Relaxed structures: IrMoO5

Films of IrMoO5 with (010) faces were cut to different thicknesses. Each has the bulk's composition, and bare surfaces. Indices refer to the conventional cell of the ordered crystal (Amm2). The in-plane lattice was held at the bulk's, and all atoms relaxed.

IrMoO5 (Amm2), relaxed in PBE:
{"group": "Amm2", "cell": {"a": 3.775, "b": 3.936, "c": 12.456}, "sites": [["Ir", "2a", 0, 0, 0.8482], ["Mo", "2a", 0, 0, 0.1476], ["O", "2a", 0, 0, 0.0044], ["O", "2a", 0, 0, 0.3145], ["O", "2a", 0, 0, 0.6832], ["O", "2b", 0.5, 0, 0.1527], ["O", "2b", 0.5, 0, 0.8494]]}

The (010) surface of IrMoO5 (Amm2), 3.9 Å film, relaxed in PBE:
14
Lattice="3.775 0 0 0 12.4564 0 0 0 14.9707" pbc="T T F"
O 0 12.002 5.842
O 0 6.497 6.447
O 1.887 1.488 6.611
Ir 0 1.394 6.859
O 1.887 4.821 7.204
O 0 9.339 7.241
Mo 0 11.17 7.429
Mo 0 4.942 7.542
O 0 3.11 7.729
O 1.887 11.049 7.766
Ir 0 7.622 8.111
O 1.887 7.717 8.36
O 0 0.268 8.524
O 0 5.774 9.128

The (010) surface of IrMoO5 (Amm2), 5.9 Å film, relaxed in PBE:
21
Lattice="3.775 0 0 0 12.4564 0 0 0 16.9409" pbc="T T F"
O 1.887 5.04 6.033
O 1.887 1.262 6.273
O 0 3.189 6.436
Ir 0 1.238 6.495
Mo 0 5.014 6.502
O 0 6.902 6.563
O 0 11.746 6.663
O 0 0.864 8.47
O 0 5.284 8.47
Ir 0 7.424 8.47
O 1.887 7.354 8.47
O 0 9.342 8.47
Mo 0 11.172 8.47
O 1.887 11.227 8.47
O 0 11.746 10.277
Ir 0 1.238 10.446
Mo 0 5.014 10.439
O 0 6.902 10.378
O 0 3.189 10.505
O 1.887 1.262 10.668
O 1.887 5.04 10.908

The (010) surface of IrMoO5 (Amm2), 7.9 Å film, relaxed in PBE:
28
Lattice="3.775 0 0 0 12.4564 0 0 0 18.9112" pbc="T T F"
O 1.887 5.047 5.695
Mo 0 5.075 6.243
O 0 6.957 6.286
O 0 3.233 6.421
O 1.887 1.321 6.548
Ir 0 1.358 6.717
O 0 11.7 6.708
O 0 5.35 8.093
Ir 0 7.374 8.238
O 1.887 7.409 8.246
O 0 9.344 8.224
Mo 0 11.131 8.389
O 0 0.718 8.74
O 1.887 11.176 8.759
O 1.887 4.948 10.152
O 0 6.946 10.171
Mo 0 4.903 10.522
Ir 0 1.146 10.673
O 1.887 1.181 10.665
O 0 3.116 10.687
O 0 11.578 10.818
O 0 5.472 12.203
Ir 0 7.586 12.194
O 1.887 7.549 12.363
O 0 9.461 12.49
O 0 0.728 12.625
Mo 0 11.303 12.668
O 1.887 11.275 13.216

The (010) surface of IrMoO5 (Amm2), 9.9 Å film, relaxed in PBE:
35
Lattice="3.775 0 0 0 12.4564 0 0 0 20.8814" pbc="T T F"
O 1.887 5.055 6.03
O 1.887 1.282 6.318
Ir 0 1.288 6.514
O 0 3.217 6.457
Mo 0 5.062 6.48
O 0 6.936 6.489
O 0 11.718 6.663
O 0 9.345 8.341
O 0 5.319 8.38
Ir 0 7.407 8.448
Mo 0 11.148 8.398
O 0 0.788 8.513
O 1.887 7.363 8.459
O 1.887 11.199 8.572
Ir 0 1.206 10.441
O 1.887 1.281 10.441
O 0 3.176 10.441
Mo 0 4.948 10.441
O 1.887 5.063 10.441
O 0 7.04 10.441
O 0 11.672 10.441
O 1.887 11.199 12.309
O 0 0.788 12.368
Ir 0 7.407 12.433
O 1.887 7.363 12.422
O 0 5.319 12.501
O 0 9.345 12.541
Mo 0 11.148 12.483
O 0 11.718 14.219
Ir 0 1.288 14.367
O 0 3.217 14.424
Mo 0 5.062 14.401
O 0 6.936 14.393
O 1.887 1.282 14.563
O 1.887 5.055 14.851
